Computed properties of Sc4BC (P-4m2)

This crystal was built from Sc2C (Fd-3m) by making a 2 + 2 superlattice of C and B (001) planes.

How was it computed?
The geometry is from r2SCAN (VASP, 520 eV cutoff) under symmetry constraints. Single-point runs followed with MGGAC (VASP). Values from PBEsol (VASP) and the machine-learned potential PET-MAD-S 1.6 follow a separate relaxation.

Computing times, on virtual CPUs of a shared Intel Xeon server
Method | k-points | One run
r2SCAN (VASP) | 5×5×4 | 5.8 min on 16 CPUs
PBEsol (VASP) | 5×5×4 | 2.7 min on 16 CPUs
MGGAC (VASP) | 5×5×4 | 5.9 min on 12 CPUs
PET-MAD-S 1.6 | n/a | under 1 s on 1 CPU
One run is the wall time to compute the 24-atom cell from scratch, at fixed geometry with those k-points, plus any analysis of its bands, orbitals and charges, which differs between methods.

The formation energy's elemental references include diamond-cubic C. MGGAC is a meta-GGA whose exchange comes from a model hole and depends on the kinetic energy density alone. The density of states is a broadened average over interpolated bands, and can be 20% or more from the value at the Fermi level itself.

Where are the atoms?
Tetragonal, P-4m2 (No. 115), with a = 6.788 Å, c = 9.900 Å
B 4j (0.252, 0, 0.369)
C 4k (1/2, 0.253, 0.118)
Sc 4j (0, 0.247, 0.387), 4k (0.272, 1/2, 0.112), 4k (1/2, 0.246, 0.356), 4j (0.274, 0, 0.131)

What does the calculation predict?
Property | Method and value
Formation energy (eV/atom) | r2SCAN gives −0.353, PBEsol gives −0.254, PET-MAD-S 1.6 gives −0.357
Volume per atom (Å³) | r2SCAN gives 19.01, PBEsol gives 18.28, PET-MAD-S 1.6 gives 18.83
Bulk modulus (GPa) | PET-MAD-S 1.6 gives 53
Density of states within 0.4 eV of E_F (states/eV per atom) | r2SCAN gives 0.86, PBEsol gives 1.02, MGGAC gives 0.73

It has no band gap in r2SCAN, and the states at the Fermi level are mainly Sc d.

What is known of its stability?
At 0 K, PET-MAD-S 1.6 finds no imaginary vibration at the zone centre.